Relaxed structures: PdTeSe

In PdTeSe, one Se atom in 9 was replaced by P, S or Cl. All runs used one cell of 27 atoms, in which the atoms and the lattice relaxed.

PdTeSe (P3m1), relaxed in PBE (CP2K):
{"group": "P3m1", "cell": {"a": 3.977, "c": 5.106}, "sites": [["Pd", "1c", "2/3", "1/3", 0.0111], ["Se", "1b", "1/3", "2/3", 0.2586], ["Te", "1a", 0, 0, 0.7303]]}

P substituting for Se in PdTeSe (P3m1), 1 in 9, relaxed in LDA (VASP):
{"group": "R3m", "cell": {"a": 11.604, "c": 14.4}, "sites": [["P", "3a", 0, 0, 0.1426], ["Pd", "9b", 0.2193, 0.1097, 0.2173], ["Pd", "9b", 0.222, 0.444, 0.2177], ["Pd", "9b", 0.222, 0.111, 0.8848], ["Se", "3a", 0, 0, 0.4655], ["Se", "3a", 0, 0, 0.7998], ["Se", "18c", 0.0015, 0.3346, 0.7988], ["Te", "9b", 0.1091, 0.2182, 0.9847], ["Te", "9b", 0.1103, 0.2205, 0.3141], ["Te", "9b", 0.1109, 0.5555, 0.3146]]}

P substituting for Se in PdTeSe (P3m1), 1 in 9, relaxed in PBE (CP2K):
{"group": "R3m", "cell": {"a": 11.898, "c": 15.206}, "sites": [["P", "3a", 0, 0, 0.1501], ["Pd", "9b", 0.2182, 0.1091, 0.2178], ["Pd", "9b", 0.2219, 0.111, 0.8846], ["Pd", "9b", 0.2219, 0.4439, 0.2173], ["Se", "3a", 0, 0, 0.4675], ["Se", "3a", 0, 0, 0.8022], ["Se", "18c", 0.0022, 0.3352, 0.8008], ["Te", "9b", 0.1097, 0.2194, 0.9816], ["Te", "9b", 0.1106, 0.2211, 0.3121], ["Te", "9b", 0.1108, 0.5554, 0.3118]]}

S substituting for Se in PdTeSe (P3m1), 1 in 9, relaxed in LDA (VASP):
{"group": "R3m", "cell": {"a": 11.607, "c": 14.465}, "sites": [["Pd", "9b", 0.2179, 0.109, 0.2176], ["Pd", "9b", 0.2221, 0.4441, 0.5514], ["Pd", "9b", 0.2222, 0.1111, 0.5521], ["S", "3a", 0, 0, 0.1399], ["Se", "3a", 0, 0, 0.4668], ["Se", "3a", 0, 0, 0.8004], ["Se", "18c", 0.0005, 0.3326, 0.1327], ["Te", "9b", 0.1084, 0.5542, 0.647], ["Te", "9b", 0.1103, 0.5551, 0.9825], ["Te", "9b", 0.1104, 0.5552, 0.3152]]}

S substituting for Se in PdTeSe (P3m1), 1 in 9, relaxed in PBE (CP2K):
{"group": "R3m", "cell": {"a": 11.898, "c": 15.308}, "sites": [["Pd", "9b", 0.2174, 0.1087, 0.2184], ["Pd", "9b", 0.222, 0.4439, 0.5507], ["Pd", "9b", 0.2221, 0.4442, 0.2187], ["S", "3a", 0, 0, 0.1455], ["Se", "3a", 0, 0, 0.4695], ["Se", "3a", 0, 0, 0.8025], ["Se", "18c", 0.0009, 0.3322, 0.135], ["Te", "9b", 0.1082, 0.5541, 0.6435], ["Te", "9b", 0.1098, 0.5549, 0.9807], ["Te", "9b", 0.1104, 0.5552, 0.3123]]}

Cl substituting for Se in PdTeSe (P3m1), 1 in 9, relaxed in LDA (VASP):
{"group": "R3m", "cell": {"a": 11.62, "c": 14.597}, "sites": [["Cl", "3a", 0, 0, 0.1301], ["Pd", "9b", 0.2218, 0.1109, 0.5524], ["Pd", "9b", 0.222, 0.444, 0.8855], ["Pd", "9b", 0.2221, 0.111, 0.8853], ["Se", "3a", 0, 0, 0.4661], ["Se", "3a", 0, 0, 0.8003], ["Se", "18c", 0.0002, 0.3324, 0.1343], ["Te", "9b", 0.1072, 0.5536, 0.6457], ["Te", "9b", 0.1105, 0.5553, 0.9823], ["Te", "9b", 0.1107, 0.5554, 0.3148]]}

Cl substituting for Se in PdTeSe (P3m1), 1 in 9, relaxed in PBE (CP2K):
{"group": "R3m", "cell": {"a": 11.908, "c": 15.511}, "sites": [["Cl", "3a", 0, 0, 0.1308], ["Pd", "9b", 0.2213, 0.4426, 0.886], ["Pd", "9b", 0.2221, 0.111, 0.8853], ["Pd", "9b", 0.2222, 0.4443, 0.2188], ["Se", "3a", 0, 0, 0.4683], ["Se", "3a", 0, 0, 0.8023], ["Se", "18c", 0.0012, 0.3344, 0.8043], ["Te", "9b", 0.1086, 0.5543, 0.6432], ["Te", "9b", 0.1108, 0.2216, 0.6449], ["Te", "9b", 0.1111, 0.2222, 0.3129]]}
